Relaxed structures: Ir4Rh5Ni

In Ir4Rh5Ni, every Rh atom was replaced by Co, Ru or Au. Each began in the structure of Ir4Rh5Ni, and the atoms and the lattice relaxed within its symmetry.

Ir4Co5Ni (P4/mmm), spin-polarized, relaxed in PBEsol (VASP):
{"group": "P4/mmm", "cell": {"a": 2.606, "c": 17.464}, "sites": [["Co", "1d", 0.5, 0.5, 0.5], ["Co", "2h", 0.5, 0.5, 0.093], ["Co", "2h", 0.5, 0.5, 0.2963], ["Ir", "2g", 0, 0, 0.1942], ["Ir", "2g", 0, 0, 0.3976], ["Ni", "1a", 0, 0, 0]]}

Ir4Ru5Ni (P4/mmm), relaxed in PBEsol (VASP):
{"group": "P4/mmm", "cell": {"a": 2.676, "c": 18.661}, "sites": [["Ir", "2g", 0, 0, 0.193], ["Ir", "2g", 0, 0, 0.3977], ["Ni", "1a", 0, 0, 0], ["Ru", "1d", 0.5, 0.5, 0.5], ["Ru", "2h", 0.5, 0.5, 0.0923], ["Ru", "2h", 0.5, 0.5, 0.296]]}

Ir4Au5Ni (P4/mmm), spin-polarized, relaxed in PBEsol (VASP):
{"group": "P4/mmm", "cell": {"a": 2.816, "c": 18.999}, "sites": [["Au", "1d", 0.5, 0.5, 0.5], ["Au", "2h", 0.5, 0.5, 0.0902], ["Au", "2h", 0.5, 0.5, 0.2958], ["Ir", "2g", 0, 0, 0.1939], ["Ir", "2g", 0, 0, 0.3978], ["Ni", "1a", 0, 0, 0]]}

Ir4Au5Ni (P4/mmm), held on the lattice of Ir4Rh5Ni, relaxed in r2SCAN (VASP):
{"group": "P4/mmm", "cell": {"a": 2.701, "c": 18.735}, "sites": [["Au", "1d", 0.5, 0.5, 0.5], ["Au", "2h", 0.5, 0.5, 0.0883], ["Au", "2h", 0.5, 0.5, 0.2946], ["Ir", "2g", 0, 0, 0.192], ["Ir", "2g", 0, 0, 0.3973], ["Ni", "1a", 0, 0, 0]]}

Ir4Au5Ni (P4/mmm), held on the lattice of Ir4Rh5Ni, relaxed in PBEsol (VASP):
{"group": "P4/mmm", "cell": {"a": 2.685, "c": 18.649}, "sites": [["Au", "1d", 0.5, 0.5, 0.5], ["Au", "2h", 0.5, 0.5, 0.0885], ["Au", "2h", 0.5, 0.5, 0.2947], ["Ir", "2g", 0, 0, 0.1921], ["Ir", "2g", 0, 0, 0.3973], ["Ni", "1a", 0, 0, 0]]}
